Tetragonal V8Sn from first principles

The starting structure is a calculated one from the Alexandria database (agm005548376).

We optimised the atoms and lattice with plane-wave r2SCAN in our DFT code, keeping the symmetry. We then ran the hybrid HSE06 (our DFT code) on the result. For comparison we relaxed it with PBEsol (our DFT code) and the machine-learned potential PET-OMat-S.

Computing times, on virtual CPUs of a shared AMD EPYC server
Method | k-points | One run
r2SCAN (our DFT code) | 10×10×10 | 76 s on 1 CPU
r2SCAN (VASP) | 10×10×10 | not given
PBEsol (our DFT code) | 10×10×10 | 48 s on 1 CPU
r2SCAN+SOC (our DFT code) | 10×10×10 | 2.3 min on 2 CPUs
HSE06 (our DFT code) | 10×10×10 | 59 s on 16 CPUs
HISS (our DFT code) | 10×10×10 | 58 s on 16 CPUs
PET-OMat-S | n/a | under 1 s on 1 CPU
One run is the wall time to compute the 9-atom cell from scratch, at fixed geometry with those k-points, plus any analysis of its bands, orbitals and charges, which differs between methods.

HSE06 tends to make a metal's bands too wide and its moments too large, so a GGA is often nearer to measurement. The density of states is a broadened average over interpolated bands, and can be 20% or more from the value at the Fermi level itself.

Tetragonal, I4/mmm (No. 139), with a = 9.131 Å, c = 3.067 Å
V 8h (0.321, 0.321, 0), 8i (0, 0.340, 0)
Sn 2a (0, 0, 0)

At 0 K, PBEsol finds no imaginary vibration at the zone centre.

Formation energy (eV/atom): r2SCAN gives −0.034, PBEsol gives −0.031, PET-OMat-S gives −0.019
Volume per atom (Å³): r2SCAN gives 14.21, PBEsol gives 13.88, PET-OMat-S gives 14.41
Bulk modulus (GPa): PBEsol gives 180, PET-OMat-S gives 157
Density of states at E_F (states/eV per atom): r2SCAN gives 1.13, HSE06 gives 0.74, PBEsol gives 1.19
Shear modulus (GPa): PBEsol gives 67, PET-OMat-S gives 48
Debye temperature from elasticity (K): PBEsol gives 429, PET-OMat-S gives 367
Highest phonon at Γ (cm⁻¹): PBEsol gives 341, PET-OMat-S gives 317

It has no band gap in r2SCAN, and the states at the Fermi level are mainly V d. It has none in HSE06 or HISS either.